Relaxed structures: Y2Zn2In

In Y2Zn2In, every In atom was replaced by Cd, Tl or Pb. Each began in the structure of Y2Zn2In, and the atoms and the lattice relaxed within its symmetry.

Y2Zn2In (P4/mbm), relaxed in r2SCAN:
{"group": "P4/mbm", "cell": {"a": 7.22, "c": 4.35}, "sites": [["In", "2b", 0, 0, 0.5], ["Y", "4g", 0.1722, 0.6722, 0], ["Zn", "4h", 0.1229, 0.3771, 0.5]]}

Y2Zn2In (P4/mbm), relaxed in PBEsol:
{"group": "P4/mbm", "cell": {"a": 7.148, "c": 4.291}, "sites": [["In", "2b", 0, 0, 0.5], ["Y", "4g", 0.1723, 0.6723, 0], ["Zn", "4h", 0.1235, 0.3765, 0.5]]}

Y2Zn2In (P4/mbm), relaxed in r2SCAN+rVV10:
{"group": "P4/mbm", "cell": {"a": 7.198, "c": 4.321}, "sites": [["In", "2b", 0, 0, 0.5], ["Y", "4g", 0.1721, 0.6721, 0], ["Zn", "4h", 0.1231, 0.3769, 0.5]]}

Y2Zn2In (P4/mbm), relaxed in HSE06:
{"group": "P4/mbm", "cell": {"a": 7.255, "c": 4.384}, "sites": [["In", "2b", 0, 0, 0.5], ["Y", "4g", 0.1717, 0.6717, 0], ["Zn", "4h", 0.1238, 0.3762, 0.5]]}

Y2Zn2In (P4/mbm), relaxed in HSEsol:
{"group": "P4/mbm", "cell": {"a": 7.17, "c": 4.334}, "sites": [["In", "2b", 0, 0, 0.5], ["Y", "4g", 0.1718, 0.6718, 0], ["Zn", "4h", 0.1238, 0.3762, 0.5]]}

Y2Zn2Cd (P4/mbm), relaxed in PBEsol:
{"group": "P4/mbm", "cell": {"a": 7.294, "c": 4.101}, "sites": [["Cd", "2b", 0, 0, 0.5], ["Y", "4g", 0.1719, 0.6719, 0], ["Zn", "4h", 0.1242, 0.3758, 0.5]]}

Y2Zn2Cd (P4/mbm), relaxed in r2SCAN+rVV10:
{"group": "P4/mbm", "cell": {"a": 7.357, "c": 4.121}, "sites": [["Cd", "2b", 0, 0, 0.5], ["Y", "4g", 0.172, 0.672, 0], ["Zn", "4h", 0.1237, 0.3763, 0.5]]}

Y2Zn2Cd (P4/mbm), relaxed in HSE06:
{"group": "P4/mbm", "cell": {"a": 7.455, "c": 4.165}, "sites": [["Cd", "2b", 0, 0, 0.5], ["Y", "4g", 0.1708, 0.6708, 0], ["Zn", "4h", 0.1247, 0.3753, 0.5]]}

Y2Zn2Cd (P4/mbm), relaxed in HSEsol:
{"group": "P4/mbm", "cell": {"a": 7.364, "c": 4.112}, "sites": [["Cd", "2b", 0, 0, 0.5], ["Y", "4g", 0.1709, 0.6709, 0], ["Zn", "4h", 0.1247, 0.3753, 0.5]]}

Y2Zn2Tl (P4/mbm), relaxed in PBEsol:
{"group": "P4/mbm", "cell": {"a": 7.191, "c": 4.28}, "sites": [["Tl", "2b", 0, 0, 0.5], ["Y", "4g", 0.1721, 0.6721, 0], ["Zn", "4h", 0.1222, 0.3778, 0.5]]}

Y2Zn2Tl (P4/mbm), relaxed in r2SCAN+rVV10:
{"group": "P4/mbm", "cell": {"a": 7.216, "c": 4.324}, "sites": [["Tl", "2b", 0, 0, 0.5], ["Y", "4g", 0.1721, 0.6721, 0], ["Zn", "4h", 0.1219, 0.3781, 0.5]]}

Y2Zn2Tl (P4/mbm), relaxed in HSE06:
{"group": "P4/mbm", "cell": {"a": 7.279, "c": 4.387}, "sites": [["Tl", "2b", 0, 0, 0.5], ["Y", "4g", 0.1715, 0.6715, 0], ["Zn", "4h", 0.1227, 0.3773, 0.5]]}

Y2Zn2Tl (P4/mbm), relaxed in HSEsol:
{"group": "P4/mbm", "cell": {"a": 7.186, "c": 4.339}, "sites": [["Tl", "2b", 0, 0, 0.5], ["Y", "4g", 0.1718, 0.6718, 0], ["Zn", "4h", 0.1228, 0.3772, 0.5]]}

Y2Zn2Pb (P4/mbm), relaxed in PBEsol:
{"group": "P4/mbm", "cell": {"a": 7.145, "c": 4.406}, "sites": [["Pb", "2b", 0, 0, 0.5], ["Y", "4g", 0.1714, 0.6714, 0], ["Zn", "4h", 0.1212, 0.3788, 0.5]]}

Y2Zn2Pb (P4/mbm), relaxed in r2SCAN+rVV10:
{"group": "P4/mbm", "cell": {"a": 7.158, "c": 4.463}, "sites": [["Pb", "2b", 0, 0, 0.5], ["Y", "4g", 0.1711, 0.6711, 0], ["Zn", "4h", 0.1208, 0.3792, 0.5]]}

Y2Zn2Pb (P4/mbm), relaxed in HSE06:
{"group": "P4/mbm", "cell": {"a": 7.209, "c": 4.526}, "sites": [["Pb", "2b", 0, 0, 0.5], ["Y", "4g", 0.1707, 0.6707, 0], ["Zn", "4h", 0.1218, 0.3782, 0.5]]}

Y2Zn2Pb (P4/mbm), relaxed in HSEsol:
{"group": "P4/mbm", "cell": {"a": 7.124, "c": 4.473}, "sites": [["Pb", "2b", 0, 0, 0.5], ["Y", "4g", 0.171, 0.671, 0], ["Zn", "4h", 0.1217, 0.3783, 0.5]]}

Y2Zn2Cd (P4/mbm), held on the lattice of Y2Zn2In, relaxed in r2SCAN:
{"group": "P4/mbm", "cell": {"a": 7.218, "c": 4.351}, "sites": [["Cd", "2b", 0, 0, 0.5], ["Y", "4g", 0.1726, 0.6726, 0], ["Zn", "4h", 0.1238, 0.3762, 0.5]]}

Y2Zn2Cd (P4/mbm), held on the lattice of Y2Zn2In, relaxed in PBEsol:
{"group": "P4/mbm", "cell": {"a": 7.148, "c": 4.291}, "sites": [["Cd", "2b", 0, 0, 0.5], ["Y", "4g", 0.1723, 0.6723, 0], ["Zn", "4h", 0.1247, 0.3753, 0.5]]}

Y2Zn2Cd (P4/mbm), held on the lattice of Y2Zn2In, relaxed in r2SCAN+rVV10:
{"group": "P4/mbm", "cell": {"a": 7.197, "c": 4.321}, "sites": [["Cd", "2b", 0, 0, 0.5], ["Y", "4g", 0.1726, 0.6726, 0], ["Zn", "4h", 0.1239, 0.3761, 0.5]]}

Y2Zn2Cd (P4/mbm), held on the lattice of Y2Zn2In, relaxed in HSE06:
{"group": "P4/mbm", "cell": {"a": 7.254, "c": 4.384}, "sites": [["Cd", "2b", 0, 0, 0.5], ["Y", "4g", 0.1719, 0.6719, 0], ["Zn", "4h", 0.1247, 0.3753, 0.5]]}

Y2Zn2Cd (P4/mbm), held on the lattice of Y2Zn2In, relaxed in HSEsol:
{"group": "P4/mbm", "cell": {"a": 7.169, "c": 4.336}, "sites": [["Cd", "2b", 0, 0, 0.5], ["Y", "4g", 0.1721, 0.6721, 0], ["Zn", "4h", 0.1247, 0.3753, 0.5]]}
